Tetragonal BaYAg2O5 from first principles

BaYAg2O5 was modelled from BaYCu2O5 (P4/mmm) by replacing Cu by Ag.

PBE: plane-wave DFT (VASP), gave the structure
MACE-MPA-0: machine-learned potential, relaxed for itself

Computing times, on virtual CPUs of a shared server
Method | k-points | One run
PBE (VASP) | 8×8×4 | 4.4 min on 1 CPU
MACE-MPA-0 | n/a | under 1 s on 1 CPU
One run is the wall time to compute the 9-atom cell from scratch, at fixed geometry with those k-points, plus any analysis of its bands, orbitals and charges, which differs between methods.

A machine-learned potential finds that this structure, once disturbed, distorts and gains at least 31 meV per atom. The density of states is a broadened average over interpolated bands, and can be 20% or more from the value at the Fermi level itself.

The crystal is tetragonal (P4/mmm). Its primitive cell in POSCAR format:
BaYAg2O5
1.0
-4.1043 0 0
0 -4.1043 0
0 0 7.9292
O Ag Y Ba
5 2 1 1
Direct
0.5 0 0.1727
0 0.5 0.1727
0.5 0 0.8273
0 0.5 0.8273
0 0 0.5
0 0 0.2147
0 0 0.7853
0.5 0.5 0
0.5 0.5 0.5

Property | PBE | MACE-MPA-0
Formation energy (eV/atom) | −1.555 | −1.651
Volume per atom (Å³) | 14.84 | 15.09
Bulk modulus (GPa) | n/a | 86
Density of states at E_F (states/eV per atom) | 0.38 | n/a

It has no band gap in PBE, and the states at the Fermi level are mainly O p and Ag d.

At 0 K, MACE-MPA-0 finds a vibration that is very soft or unstable.